Relaxed structures: Sr3Ti2O7

The amount of N in Sr3Ti2O7 was varied, by putting it in place of one O atom (site 3 of 3) in cells of 48, 24 and 12 atoms. In each cell the atoms and the lattice relaxed.

Sr3Ti2O7 (I4/mmm), relaxed in LDA+U (VASP):
{"group": "I4/mmm", "cell": {"a": 3.88, "c": 20.134}, "sites": [["O", "2a", 0, 0, 0], ["O", "4e", 0, 0, 0.195], ["O", "8g", 0, 0.5, 0.0964], ["Sr", "2b", 0, 0, 0.5], ["Sr", "4e", 0, 0, 0.3153], ["Ti", "4e", 0, 0, 0.0979]]}

Sr3Ti2O7 (I4/mmm), relaxed in LAK (VASP):
{"group": "I4/mmm", "cell": {"a": 3.936, "c": 20.559}, "sites": [["O", "2a", 0, 0, 0], ["O", "4e", 0, 0, 0.1931], ["O", "8g", 0, 0.5, 0.0957], ["Sr", "2b", 0, 0, 0.5], ["Sr", "4e", 0, 0, 0.3154], ["Ti", "4e", 0, 0, 0.0968]]}

N substituting for O (site 3 of 3) in Sr3Ti2O7 (I4/mmm), 3.57% N, spin-polarized, relaxed in PBE (Quantum ESPRESSO):
{"group": "C2/m", "cell": {"a": 11.12, "b": 11.156, "c": 10.634, "beta": 105.16}, "sites": [["N", "2a", 0, 0, 0], ["O", "2b", 0, 0.5, 0], ["O", "4e", 0.25, 0.25, 0], ["O", "4i", 0.0961, 0.5, 0.3872], ["O", "4i", 0.0986, 0, 0.3912], ["O", "8j", 0.0762, 0.1258, 0.8062], ["O", "8j", 0.0769, 0.3751, 0.8076], ["O", "8j", 0.1532, 0.2506, 0.6129], ["O", "8j", 0.173, 0.1257, 0.1934], ["O", "8j", 0.1731, 0.375, 0.1928], ["Sr", "4g", 0, 0.257, 0], ["Sr", "4i", 0.1574, 0, 0.6314], ["Sr", "4i", 0.1582, 0.5, 0.631], ["Sr", "4i", 0.2491, 0, 0.9999], ["Sr", "8j", 0.0922, 0.2493, 0.3689], ["Ti", "4i", 0.0491, 0.5, 0.1969], ["Ti", "4i", 0.0492, 0, 0.1967], ["Ti", "8j", 0.2011, 0.2501, 0.8044]]}

N substituting for O (site 3 of 3) in Sr3Ti2O7 (I4/mmm), 3.57% N, spin-polarized, relaxed in LAK (VASP):
{"group": "C2/m", "cell": {"a": 11.122, "b": 11.158, "c": 10.675, "beta": 105.07}, "sites": [["N", "2a", 0, 0, 0], ["O", "2b", 0, 0.5, 0], ["O", "4e", 0.25, 0.25, 0], ["O", "4i", 0.0958, 0.5, 0.3859], ["O", "4i", 0.0984, 0, 0.3909], ["O", "8j", 0.0769, 0.1257, 0.8061], ["O", "8j", 0.0779, 0.3752, 0.8088], ["O", "8j", 0.1542, 0.2507, 0.6139], ["O", "8j", 0.1721, 0.375, 0.1913], ["O", "8j", 0.1721, 0.1258, 0.1932], ["Sr", "4g", 0, 0.2552, 0], ["Sr", "4i", 0.1582, 0.5, 0.6304], ["Sr", "4i", 0.1593, 0, 0.6311], ["Sr", "4i", 0.2489, 0, 0.0001], ["Sr", "8j", 0.0918, 0.2503, 0.3698], ["Ti", "4i", 0.0474, 0.5, 0.1942], ["Ti", "4i", 0.0476, 0, 0.1986], ["Ti", "8j", 0.2029, 0.2505, 0.806]]}

N substituting for O (site 3 of 3) in Sr3Ti2O7 (I4/mmm), 7.14% N, spin-polarized, relaxed in PBE (Quantum ESPRESSO):
{"group": "Cmmm", "cell": {"a": 5.57, "b": 20.584, "c": 5.57}, "sites": [["N", "2a", 0, 0, 0], ["O", "2c", 0, 0.5, 0.5], ["O", "4i", 0, 0.1952, 0], ["O", "4j", 0, 0.3066, 0.5], ["O", "16r", 0.2498, 0.4032, 0.2505], ["Sr", "2b", 0, 0.5, 0], ["Sr", "2d", 0, 0, 0.5], ["Sr", "4i", 0, 0.3154, 0], ["Sr", "4j", 0, 0.1847, 0.5], ["Ti", "4i", 0, 0.0986, 0], ["Ti", "4j", 0, 0.4021, 0.5]]}

N substituting for O (site 3 of 3) in Sr3Ti2O7 (I4/mmm), 7.14% N, spin-polarized, relaxed in LAK (VASP):
{"group": "Cmmm", "cell": {"a": 5.558, "b": 20.671, "c": 5.591}, "sites": [["N", "2a", 0, 0, 0], ["O", "2c", 0, 0.5, 0.5], ["O", "4i", 0, 0.1953, 0], ["O", "4j", 0, 0.3069, 0.5], ["O", "16r", 0.2491, 0.0967, 0.2512], ["Sr", "2b", 0, 0.5, 0], ["Sr", "2d", 0, 0, 0.5], ["Sr", "4i", 0, 0.3153, 0], ["Sr", "4j", 0, 0.1853, 0.5], ["Ti", "4i", 0, 0.0995, 0], ["Ti", "4j", 0, 0.4026, 0.5]]}

N substituting for O (site 3 of 3) in Sr3Ti2O7 (I4/mmm), 14.3% N, spin-polarized, relaxed in PBE (Quantum ESPRESSO):
{"group": "I4/mmm", "cell": {"a": 3.946, "c": 20.644}, "sites": [["N", "2a", 0, 0, 0], ["O", "4e", 0, 0, 0.1947], ["O", "8g", 0, 0.5, 0.0965], ["Sr", "2b", 0, 0, 0.5], ["Sr", "4e", 0, 0, 0.3148], ["Ti", "4e", 0, 0, 0.0978]]}

N substituting for O (site 3 of 3) in Sr3Ti2O7 (I4/mmm), 14.3% N, spin-polarized, relaxed in LDA+U (VASP):
{"group": "I4/mmm", "cell": {"a": 3.892, "c": 20.306}, "sites": [["N", "2a", 0, 0, 0], ["O", "4e", 0, 0, 0.1958], ["O", "8g", 0, 0.5, 0.0969], ["Sr", "2b", 0, 0, 0.5], ["Sr", "4e", 0, 0, 0.3147], ["Ti", "4e", 0, 0, 0.0983]]}

N substituting for O (site 3 of 3) in Sr3Ti2O7 (I4/mmm), 14.3% N, spin-polarized, relaxed in LAK (VASP):
{"group": "I4/mmm", "cell": {"a": 3.949, "c": 20.733}, "sites": [["N", "2a", 0, 0, 0], ["O", "4e", 0, 0, 0.1945], ["O", "8g", 0, 0.5, 0.0966], ["Sr", "2b", 0, 0, 0.5], ["Sr", "4e", 0, 0, 0.3146], ["Ti", "4e", 0, 0, 0.0981]]}
